Relaxed structures: Zr3Mo2AlN6

A uniaxial stress strained Zr3Mo2AlN6 along [0001]. Positive strain is tensile. The atoms and the rest of the lattice relaxed, so that the only stress is the imposed one.

Zr3Mo2AlN6 (P3m1), -3% uniaxial strain along [0001], relaxed in PBEsol:
{"group": "P3m1", "cell": {"a": 2.992, "c": 16.368}, "sites": [["Al", "1a", 0, 0, 0.169], ["Mo", "1a", 0, 0, 0.3228], ["Mo", "1a", 0, 0, 0.6652], ["N", "1b", "1/3", "2/3", 0.2409], ["N", "1b", "1/3", "2/3", 0.5843], ["N", "1b", "1/3", "2/3", 0.9234], ["N", "1c", "2/3", "1/3", 0.1029], ["N", "1c", "2/3", "1/3", 0.4052], ["N", "1c", "2/3", "1/3", 0.7461], ["Zr", "1a", 0, 0, 0.0103], ["Zr", "1a", 0, 0, 0.494], ["Zr", "1a", 0, 0, 0.8358]]}

Zr3Mo2AlN6 (P3m1), -1.5% uniaxial strain along [0001], relaxed in PBEsol:
{"group": "P3m1", "cell": {"a": 2.978, "c": 16.621}, "sites": [["Al", "1a", 0, 0, 0.1688], ["Mo", "1a", 0, 0, 0.3228], ["Mo", "1a", 0, 0, 0.6651], ["N", "1b", "1/3", "2/3", 0.2411], ["N", "1b", "1/3", "2/3", 0.5843], ["N", "1b", "1/3", "2/3", 0.9237], ["N", "1c", "2/3", "1/3", 0.1032], ["N", "1c", "2/3", "1/3", 0.4048], ["N", "1c", "2/3", "1/3", 0.7457], ["Zr", "1a", 0, 0, 0.0105], ["Zr", "1a", 0, 0, 0.4939], ["Zr", "1a", 0, 0, 0.836]]}

Zr3Mo2AlN6 (P3m1), +1.5% uniaxial strain along [0001], relaxed in PBEsol:
{"group": "P3m1", "cell": {"a": 2.953, "c": 17.127}, "sites": [["Al", "1a", 0, 0, 0.1683], ["Mo", "1a", 0, 0, 0.3228], ["Mo", "1a", 0, 0, 0.6649], ["N", "1b", "1/3", "2/3", 0.2418], ["N", "1b", "1/3", "2/3", 0.5846], ["N", "1b", "1/3", "2/3", 0.9239], ["N", "1c", "2/3", "1/3", 0.104], ["N", "1c", "2/3", "1/3", 0.4042], ["N", "1c", "2/3", "1/3", 0.7448], ["Zr", "1a", 0, 0, 0.0107], ["Zr", "1a", 0, 0, 0.4938], ["Zr", "1a", 0, 0, 0.8362]]}

Zr3Mo2AlN6 (P3m1), +3% uniaxial strain along [0001], relaxed in PBEsol:
{"group": "P3m1", "cell": {"a": 2.943, "c": 17.381}, "sites": [["Al", "1a", 0, 0, 0.168], ["Mo", "1a", 0, 0, 0.3228], ["Mo", "1a", 0, 0, 0.6648], ["N", "1b", "1/3", "2/3", 0.2423], ["N", "1b", "1/3", "2/3", 0.5848], ["N", "1b", "1/3", "2/3", 0.9239], ["N", "1c", "2/3", "1/3", 0.1044], ["N", "1c", "2/3", "1/3", 0.4039], ["N", "1c", "2/3", "1/3", 0.7443], ["Zr", "1a", 0, 0, 0.0107], ["Zr", "1a", 0, 0, 0.4937], ["Zr", "1a", 0, 0, 0.8363]]}

Zr3Mo2AlN6 (P3m1), +3% uniaxial strain along [0001], other dimensions held, relaxed in PBEsol:
{"group": "P3m1", "cell": {"a": 2.965, "c": 17.381}, "sites": [["Al", "1a", 0, 0, 0.168], ["Mo", "1a", 0, 0, 0.323], ["Mo", "1a", 0, 0, 0.6648], ["N", "1b", "1/3", "2/3", 0.2425], ["N", "1b", "1/3", "2/3", 0.5849], ["N", "1b", "1/3", "2/3", 0.9237], ["N", "1c", "2/3", "1/3", 0.1042], ["N", "1c", "2/3", "1/3", 0.4041], ["N", "1c", "2/3", "1/3", 0.7444], ["Zr", "1a", 0, 0, 0.0104], ["Zr", "1a", 0, 0, 0.4938], ["Zr", "1a", 0, 0, 0.8361]]}
